Relaxed structures: Zr4Mo4Al3Ga

Biaxial strain was applied to Zr4Mo4Al3Ga in the (001) plane. Positive strain is tensile. Indices refer to the conventional cell of the ordered crystal (Amm2). On the tetragonal axes of the simpler crystal in which Al and Ga aren't told apart, (001) is of the type {001}. The atoms and the rest of the lattice relaxed, so that the only stress is the imposed one.

Zr4Mo4Al3Ga (Amm2), relaxed in r2SCAN (our DFT code):
{"group": "Amm2", "cell": {"a": 5.402, "b": 5.402, "c": 14.884}, "sites": [["Al", "2a", 0, 0, 0.6304], ["Al", "2b", 0.5, 0, 0.1303], ["Al", "2b", 0.5, 0, 0.8699], ["Ga", "2a", 0, 0, 0.3688], ["Mo", "8f", 0.2495, 0.2496, 0.4999], ["Zr", "2a", 0, 0, 0.1762], ["Zr", "2a", 0, 0, 0.8245], ["Zr", "2b", 0.5, 0, 0.3246], ["Zr", "2b", 0.5, 0, 0.676]]}

Zr4Mo4Al3Ga (Amm2), relaxed in r2SCAN+SOC (our DFT code):
{"group": "Amm2", "cell": {"a": 5.401, "b": 5.402, "c": 14.885}, "sites": [["Al", "2a", 0, 0, 0.6304], ["Al", "2b", 0.5, 0, 0.1303], ["Al", "2b", 0.5, 0, 0.8699], ["Ga", "2a", 0, 0, 0.3687], ["Mo", "8f", 0.2495, 0.2496, 0.4999], ["Zr", "2a", 0, 0, 0.1762], ["Zr", "2a", 0, 0, 0.8244], ["Zr", "2b", 0.5, 0, 0.3245], ["Zr", "2b", 0.5, 0, 0.6761]]}

Zr4Mo4Al3Ga (Amm2), relaxed in mBEEF (VASP):
{"group": "Amm2", "cell": {"a": 5.381, "b": 5.383, "c": 14.791}, "sites": [["Al", "2a", 0, 0, 0.6303], ["Al", "2b", 0.5, 0, 0.1305], ["Al", "2b", 0.5, 0, 0.8696], ["Ga", "2a", 0, 0, 0.3694], ["Mo", "8f", 0.2498, 0.25, 0.9999], ["Zr", "2a", 0, 0, 0.1759], ["Zr", "2a", 0, 0, 0.8244], ["Zr", "2b", 0.5, 0, 0.3247], ["Zr", "2b", 0.5, 0, 0.6757]]}

Zr4Mo4Al3Ga (Amm2), relaxed in HSE06 (our DFT code):
{"group": "Amm2", "cell": {"a": 5.382, "b": 5.383, "c": 14.845}, "sites": [["Al", "2a", 0, 0, 0.63], ["Al", "2b", 0.5, 0, 0.1301], ["Al", "2b", 0.5, 0, 0.87], ["Ga", "2a", 0, 0, 0.3693], ["Mo", "8f", 0.2497, 0.2499, 0.4999], ["Zr", "2a", 0, 0, 0.1761], ["Zr", "2a", 0, 0, 0.8243], ["Zr", "2b", 0.5, 0, 0.3244], ["Zr", "2b", 0.5, 0, 0.676]]}

Zr4Mo4Al3Ga (Amm2), -2.4% biaxial strain in the (001) plane, relaxed in r2SCAN (our DFT code):
{"group": "Amm2", "cell": {"a": 5.272, "b": 5.273, "c": 15.157}, "sites": [["Al", "2a", 0, 0, 0.629], ["Al", "2b", 0.5, 0, 0.1291], ["Al", "2b", 0.5, 0, 0.8711], ["Ga", "2a", 0, 0, 0.3703], ["Mo", "8f", 0.2496, 0.2498, 0.4999], ["Zr", "2a", 0, 0, 0.1804], ["Zr", "2a", 0, 0, 0.8198], ["Zr", "2b", 0.5, 0, 0.32], ["Zr", "2b", 0.5, 0, 0.6808]]}

Zr4Mo4Al3Ga (Amm2), -2.4% biaxial strain in the (001) plane, relaxed in PBEsol (our DFT code):
{"group": "Amm2", "cell": {"a": 5.234, "b": 5.235, "c": 15.032}, "sites": [["Al", "2a", 0, 0, 0.6298], ["Al", "2b", 0.5, 0, 0.1299], ["Al", "2b", 0.5, 0, 0.8702], ["Ga", "2a", 0, 0, 0.3697], ["Mo", "8f", 0.2498, 0.2499, 0.4998], ["Zr", "2a", 0, 0, 0.1807], ["Zr", "2a", 0, 0, 0.8198], ["Zr", "2b", 0.5, 0, 0.32], ["Zr", "2b", 0.5, 0, 0.6807]]}

Zr4Mo4Al3Ga (Amm2), -2.4% biaxial strain in the (001) plane, relaxed in HSE06 (our DFT code):
{"group": "Amm2", "cell": {"a": 5.253, "b": 5.254, "c": 15.132}, "sites": [["Al", "2a", 0, 0, 0.6285], ["Al", "2b", 0.5, 0, 0.1285], ["Al", "2b", 0.5, 0, 0.8716], ["Ga", "2a", 0, 0, 0.3709], ["Mo", "8f", 0.2491, 0.2495, 0.4999], ["Zr", "2a", 0, 0, 0.1807], ["Zr", "2a", 0, 0, 0.8193], ["Zr", "2b", 0.5, 0, 0.3195], ["Zr", "2b", 0.5, 0, 0.6812]]}

Zr4Mo4Al3Ga (Amm2), -1.2% biaxial strain in the (001) plane, relaxed in r2SCAN (our DFT code):
{"group": "Amm2", "cell": {"a": 5.337, "b": 5.338, "c": 15.007}, "sites": [["Al", "2a", 0, 0, 0.6298], ["Al", "2b", 0.5, 0, 0.1298], ["Al", "2b", 0.5, 0, 0.8704], ["Ga", "2a", 0, 0, 0.3694], ["Mo", "8f", 0.2495, 0.2498, 0.4999], ["Zr", "2a", 0, 0, 0.1782], ["Zr", "2a", 0, 0, 0.8222], ["Zr", "2b", 0.5, 0, 0.3224], ["Zr", "2b", 0.5, 0, 0.6783]]}

Zr4Mo4Al3Ga (Amm2), -1.2% biaxial strain in the (001) plane, relaxed in PBEsol (our DFT code):
{"group": "Amm2", "cell": {"a": 5.298, "b": 5.299, "c": 14.884}, "sites": [["Al", "2a", 0, 0, 0.6306], ["Al", "2b", 0.5, 0, 0.1306], ["Al", "2b", 0.5, 0, 0.8695], ["Ga", "2a", 0, 0, 0.3688], ["Mo", "8f", 0.2496, 0.2498, 0.4998], ["Zr", "2a", 0, 0, 0.1784], ["Zr", "2a", 0, 0, 0.8224], ["Zr", "2b", 0.5, 0, 0.3225], ["Zr", "2b", 0.5, 0, 0.678]]}

Zr4Mo4Al3Ga (Amm2), -1.2% biaxial strain in the (001) plane, relaxed in HSE06 (our DFT code):
{"group": "Amm2", "cell": {"a": 5.317, "b": 5.318, "c": 14.97}, "sites": [["Al", "2a", 0, 0, 0.6294], ["Al", "2b", 0.5, 0, 0.1295], ["Al", "2b", 0.5, 0, 0.8706], ["Ga", "2a", 0, 0, 0.37], ["Mo", "8f", 0.2496, 0.2499, 0.4999], ["Zr", "2a", 0, 0, 0.1782], ["Zr", "2a", 0, 0, 0.822], ["Zr", "2b", 0.5, 0, 0.3222], ["Zr", "2b", 0.5, 0, 0.6784]]}

Zr4Mo4Al3Ga (Amm2), +1.2% biaxial strain in the (001) plane, relaxed in r2SCAN (our DFT code):
{"group": "Amm2", "cell": {"a": 5.467, "b": 5.467, "c": 14.785}, "sites": [["Al", "2a", 0, 0, 0.6307], ["Al", "2b", 0.5, 0, 0.1305], ["Al", "2b", 0.5, 0, 0.8696], ["Ga", "2a", 0, 0, 0.3683], ["Mo", "8f", 0.2494, 0.2495, 0.4999], ["Zr", "2a", 0, 0, 0.1746], ["Zr", "2a", 0, 0, 0.8262], ["Zr", "2b", 0.5, 0, 0.3263], ["Zr", "2b", 0.5, 0, 0.6743]]}

Zr4Mo4Al3Ga (Amm2), +1.2% biaxial strain in the (001) plane, relaxed in PBEsol (our DFT code):
{"group": "Amm2", "cell": {"a": 5.427, "b": 5.428, "c": 14.656}, "sites": [["Al", "2a", 0, 0, 0.6316], ["Al", "2b", 0.5, 0, 0.1313], ["Al", "2b", 0.5, 0, 0.8687], ["Ga", "2a", 0, 0, 0.3677], ["Mo", "8f", 0.2493, 0.2496, 0.4998], ["Zr", "2a", 0, 0, 0.1745], ["Zr", "2a", 0, 0, 0.8266], ["Zr", "2b", 0.5, 0, 0.3267], ["Zr", "2b", 0.5, 0, 0.6737]]}

Zr4Mo4Al3Ga (Amm2), +1.2% biaxial strain in the (001) plane, relaxed in HSE06 (our DFT code):
{"group": "Amm2", "cell": {"a": 5.446, "b": 5.448, "c": 14.747}, "sites": [["Al", "2a", 0, 0, 0.6304], ["Al", "2b", 0.5, 0, 0.1304], ["Al", "2b", 0.5, 0, 0.8697], ["Ga", "2a", 0, 0, 0.3688], ["Mo", "8f", 0.2497, 0.2498, 0.4999], ["Zr", "2a", 0, 0, 0.1744], ["Zr", "2a", 0, 0, 0.8261], ["Zr", "2b", 0.5, 0, 0.3263], ["Zr", "2b", 0.5, 0, 0.6742]]}

Zr4Mo4Al3Ga (Amm2), +2.4% biaxial strain in the (001) plane, relaxed in r2SCAN (our DFT code):
{"group": "Amm2", "cell": {"a": 5.532, "b": 5.532, "c": 14.692}, "sites": [["Al", "2a", 0, 0, 0.631], ["Al", "2b", 0.5, 0, 0.1306], ["Al", "2b", 0.5, 0, 0.8694], ["Ga", "2a", 0, 0, 0.368], ["Mo", "8f", 0.2493, 0.2494, 0.4999], ["Zr", "2a", 0, 0, 0.173], ["Zr", "2a", 0, 0, 0.8279], ["Zr", "2b", 0.5, 0, 0.328], ["Zr", "2b", 0.5, 0, 0.6725]]}

Zr4Mo4Al3Ga (Amm2), +2.4% biaxial strain in the (001) plane, relaxed in PBEsol (our DFT code):
{"group": "Amm2", "cell": {"a": 5.492, "b": 5.493, "c": 14.562}, "sites": [["Al", "2a", 0, 0, 0.6318], ["Al", "2b", 0.5, 0, 0.1314], ["Al", "2b", 0.5, 0, 0.8685], ["Ga", "2a", 0, 0, 0.3674], ["Mo", "8f", 0.2491, 0.2495, 0.4998], ["Zr", "2a", 0, 0, 0.1728], ["Zr", "2a", 0, 0, 0.8284], ["Zr", "2b", 0.5, 0, 0.3284], ["Zr", "2b", 0.5, 0, 0.6719]]}

Zr4Mo4Al3Ga (Amm2), +2.4% biaxial strain in the (001) plane, relaxed in r2SCAN+SOC (our DFT code):
{"group": "Amm2", "cell": {"a": 5.531, "b": 5.531, "c": 14.692}, "sites": [["Al", "2a", 0, 0, 0.631], ["Al", "2b", 0.5, 0, 0.1306], ["Al", "2b", 0.5, 0, 0.8694], ["Ga", "2a", 0, 0, 0.3679], ["Mo", "8f", 0.2492, 0.2494, 0.4999], ["Zr", "2a", 0, 0, 0.173], ["Zr", "2a", 0, 0, 0.8279], ["Zr", "2b", 0.5, 0, 0.328], ["Zr", "2b", 0.5, 0, 0.6725]]}

Zr4Mo4Al3Ga (Amm2), +2.4% biaxial strain in the (001) plane, relaxed in mBEEF (VASP):
{"group": "Amm2", "cell": {"a": 5.51, "b": 5.512, "c": 14.593}, "sites": [["Al", "2a", 0, 0, 0.6309], ["Al", "2b", 0.5, 0, 0.1309], ["Al", "2b", 0.5, 0, 0.8691], ["Ga", "2a", 0, 0, 0.3686], ["Mo", "8f", 0.2496, 0.25, 0.9999], ["Zr", "2a", 0, 0, 0.1726], ["Zr", "2a", 0, 0, 0.8281], ["Zr", "2b", 0.5, 0, 0.3282], ["Zr", "2b", 0.5, 0, 0.672]]}

Zr4Mo4Al3Ga (Amm2), +2.4% biaxial strain in the (001) plane, relaxed in HSE06 (our DFT code):
{"group": "Amm2", "cell": {"a": 5.511, "b": 5.512, "c": 14.657}, "sites": [["Al", "2a", 0, 0, 0.6307], ["Al", "2b", 0.5, 0, 0.1307], ["Al", "2b", 0.5, 0, 0.8694], ["Ga", "2a", 0, 0, 0.3684], ["Mo", "8f", 0.2497, 0.2498, 0.4999], ["Zr", "2a", 0, 0, 0.1728], ["Zr", "2a", 0, 0, 0.8279], ["Zr", "2b", 0.5, 0, 0.328], ["Zr", "2b", 0.5, 0, 0.6724]]}

Zr4Mo4Al3Ga (Amm2), +2.4% biaxial strain in the (001) plane, other dimensions held, relaxed in r2SCAN (our DFT code):
{"group": "Amm2", "cell": {"a": 5.532, "b": 5.532, "c": 14.884}, "sites": [["Al", "2a", 0, 0, 0.6304], ["Al", "2b", 0.5, 0, 0.1301], ["Al", "2b", 0.5, 0, 0.87], ["Ga", "2a", 0, 0, 0.3686], ["Mo", "8f", 0.2493, 0.2494, 0.4999], ["Zr", "2a", 0, 0, 0.1736], ["Zr", "2a", 0, 0, 0.8273], ["Zr", "2b", 0.5, 0, 0.3273], ["Zr", "2b", 0.5, 0, 0.6733]]}

Zr4Mo4Al3Ga (Amm2), +2.4% biaxial strain in the (001) plane, other dimensions held, relaxed in PBEsol (our DFT code):
{"group": "Amm2", "cell": {"a": 5.492, "b": 5.493, "c": 14.758}, "sites": [["Al", "2a", 0, 0, 0.6312], ["Al", "2b", 0.5, 0, 0.1309], ["Al", "2b", 0.5, 0, 0.8691], ["Ga", "2a", 0, 0, 0.368], ["Mo", "8f", 0.2492, 0.2495, 0.4998], ["Zr", "2a", 0, 0, 0.1735], ["Zr", "2a", 0, 0, 0.8277], ["Zr", "2b", 0.5, 0, 0.3277], ["Zr", "2b", 0.5, 0, 0.6727]]}

Zr4Mo4Al3Ga (Amm2), +2.4% biaxial strain in the (001) plane, other dimensions held, relaxed in HSE06 (our DFT code):
{"group": "Amm2", "cell": {"a": 5.511, "b": 5.512, "c": 14.845}, "sites": [["Al", "2a", 0, 0, 0.63], ["Al", "2b", 0.5, 0, 0.13], ["Al", "2b", 0.5, 0, 0.87], ["Ga", "2a", 0, 0, 0.3691], ["Mo", "8f", 0.2497, 0.2498, 0.4999], ["Zr", "2a", 0, 0, 0.1735], ["Zr", "2a", 0, 0, 0.8271], ["Zr", "2b", 0.5, 0, 0.3273], ["Zr", "2b", 0.5, 0, 0.6732]]}
